Crystal record: Ru3Co2Ni (P3m1)

The starting structure is that of Co (P6_3/mmc), with 1/2 of the Co replaced by Ru and 1/6 of the Co replaced by Ni in one ordered arrangement.

Our DFT code relaxed the cell in PBEsol, with our DFT code's soft PAW datasets, plane waves to 420 eV, Gaussian smearing of 0.1 eV. That geometry also served for the hybrid HSE06 (our DFT code) and MS0 (VASP). A copy was also relaxed with the machine-learned potential MACE-MPA-0.

Computing times, on virtual CPUs of a shared AMD EPYC server
Method | k-points | One run
PBEsol (our DFT code) | 17×17×3 | 83 s on 1 CPU
MS0 (VASP) | 17×17×3 | not given
r2SCAN (VASP) | 17×17×3 | not given
HSE06 (our DFT code) | 16×16×3 | 1.7 min on 16 CPUs
MACE-MPA-0 | n/a | under 1 s on 1 CPU
PBEsol+DMFT (w2dynamics) | 22×22×4 | not given
One run is the wall time to compute the 6-atom cell from scratch, at fixed geometry with those k-points, plus any analysis of its bands, orbitals and charges, which differs between methods. DMFT's k-points and times are for primitive cells, which can have fewer atoms, and one run covers its bands and all the iterations of its loop.

HSE06 tends to make a metal's bands too wide and its moments too large, so a GGA is often nearer to measurement. MS0 is the first meta-GGA “made simple”. The density of states is a broadened average over interpolated bands, and can be 20% or more from the value at the Fermi level itself. Bulk Ru3Co2Ni was computed with parallel spins. At its relaxed geometry under PBEsol, one antiparallel start ends within 15 meV per magnetic atom, so the true order is left open.

Formation energy (eV/atom): PBEsol gives 0.100, MACE-MPA-0 gives 0.116
Spin moment per atom (μB): PBEsol gives 0.62, HSE06 gives 0.85, MS0 gives 0.75
Volume per atom (Å³): PBEsol gives 12.10, MACE-MPA-0 gives 12.66
Bulk modulus (GPa): MACE-MPA-0 gives 235
Density of states within 0.4 eV of E_F (states/eV per atom): PBEsol gives 1.02, HSE06 gives 0.47, MS0 gives 0.77

It has no band gap in PBEsol, and the states at the Fermi level are mainly Ru d, Co d and Ni d. It has none in HSE06 either. Dynamical mean-field theory (PBEsol+DMFT in w2dynamics; U = 7.3 eV and J = 0.88 eV on Co d; U = 8.5 eV and J = 0.93 eV on Ni d; U = 4.7 eV and J = 0.62 eV on Ru d) describes the paramagnet at 600 K. Such results depend on U and J. The paramagnet is a Fermi liquid. It has a mass enhancement of 2.1 and unscreened d moments of up to 1.0 μB.

At 0 K, MACE-MPA-0 finds no imaginary vibration at the zone centre. In PBEsol it is unstable against its elements.

The crystal is trigonal (P3m1). Its primitive cell in extended XYZ format, in Å:
6
Lattice="2.6259 0 0 -1.3129 2.2741 0 0 0 12.1548" pbc="T T T"
Co 0 0 3.168
Co 1.313 0.758 5.045
Ni 0 0 6.963
Ru 1.313 0.758 1.112
Ru 1.313 0.758 9.034
Ru 0 0 11.142